Relaxed structures: InGaSe2

In InGaSe2, every In atom was replaced by Na or Hg. Each began in the structure of InGaSe2, and the atoms and the lattice relaxed within its symmetry.

InGaSe2 (R-3m), relaxed in PBEsol (VASP):
{"group": "R-3m", "cell": {"a": 4.004, "c": 19.351}, "sites": [["Ga", "3b", 0, 0, 0.5], ["In", "3a", 0, 0, 0], ["Se", "6c", 0, 0, 0.2479]]}

InGaSe2 (R-3m), relaxed in WC (GPAW):
{"group": "R-3m", "cell": {"a": 4.007, "c": 19.353}, "sites": [["Ga", "3b", 0, 0, 0.5], ["In", "3a", 0, 0, 0], ["Se", "6c", 0, 0, 0.2482]]}

InGaSe2 (R-3m), relaxed in vdW-DF-C09 (SIESTA):
{"group": "R-3m", "cell": {"a": 4.062, "c": 20.044}, "sites": [["Ga", "3b", 0, 0, 0.5], ["In", "3a", 0, 0, 0], ["Se", "6c", 0, 0, 0.2541]]}

NaGaSe2 (R-3m), relaxed in PBEsol (VASP):
{"group": "R-3m", "cell": {"a": 3.77, "c": 20.835}, "sites": [["Ga", "3b", 0, 0, 0.5], ["Na", "3a", 0, 0, 0], ["Se", "6c", 0, 0, 0.2354]]}

NaGaSe2 (R-3m), relaxed in WC (GPAW):
{"group": "R-3m", "cell": {"a": 3.776, "c": 20.894}, "sites": [["Ga", "3b", 0, 0, 0.5], ["Na", "3a", 0, 0, 0], ["Se", "6c", 0, 0, 0.2354]]}

NaGaSe2 (R-3m), relaxed in vdW-DF-C09 (SIESTA):
{"group": "R-3m", "cell": {"a": 3.813, "c": 20.842}, "sites": [["Ga", "3b", 0, 0, 0.5], ["Na", "3a", 0, 0, 0], ["Se", "6c", 0, 0, 0.2366]]}

HgGaSe2 (R-3m), unstable to distortion according to a learned potential, relaxed in PBEsol (VASP):
{"group": "R-3m", "cell": {"a": 3.853, "c": 19.85}, "sites": [["Ga", "3b", 0, 0, 0.5], ["Hg", "3a", 0, 0, 0], ["Se", "6c", 0, 0, 0.2401]]}

HgGaSe2 (R-3m), unstable to distortion according to a learned potential, relaxed in WC (GPAW):
{"group": "R-3m", "cell": {"a": 3.866, "c": 19.822}, "sites": [["Ga", "3b", 0, 0, 0.5], ["Hg", "3a", 0, 0, 0], ["Se", "6c", 0, 0, 0.2406]]}

HgGaSe2 (R-3m), unstable to distortion according to a learned potential, relaxed in vdW-DF-C09 (SIESTA):
{"group": "R-3m", "cell": {"a": 3.914, "c": 19.755}, "sites": [["Ga", "3b", 0, 0, 0.5], ["Hg", "3a", 0, 0, 0], ["Se", "6c", 0, 0, 0.2435]]}

NaGaSe2 (R-3m), held on the lattice of InGaSe2, relaxed in r2SCAN (VASP) (doubtful):
{"group": "R-3m", "cell": {"a": 4.051, "c": 20.101}, "sites": [["Ga", "3b", 0, 0, 0.5], ["Na", "3a", 0, 0, 0], ["Se", "6c", 0, 0, 0.2352]]}

NaGaSe2 (R-3m), held on the lattice of InGaSe2, relaxed in PBEsol (VASP):
{"group": "R-3m", "cell": {"a": 4.004, "c": 19.351}, "sites": [["Ga", "3b", 0, 0, 0.5], ["Na", "3a", 0, 0, 0], ["Se", "6c", 0, 0, 0.2364]]}

NaGaSe2 (R-3m), held on the lattice of InGaSe2, relaxed in WC (GPAW):
{"group": "R-3m", "cell": {"a": 4.007, "c": 19.354}, "sites": [["Ga", "3b", 0, 0, 0.5], ["Na", "3a", 0, 0, 0], ["Se", "6c", 0, 0, 0.2364]]}

NaGaSe2 (R-3m), held on the lattice of InGaSe2, relaxed in vdW-DF-C09 (SIESTA):
{"group": "R-3m", "cell": {"a": 4.062, "c": 20.052}, "sites": [["Ga", "3b", 0, 0, 0.5], ["Na", "3a", 0, 0, 0], ["Se", "6c", 0, 0, 0.2364]]}
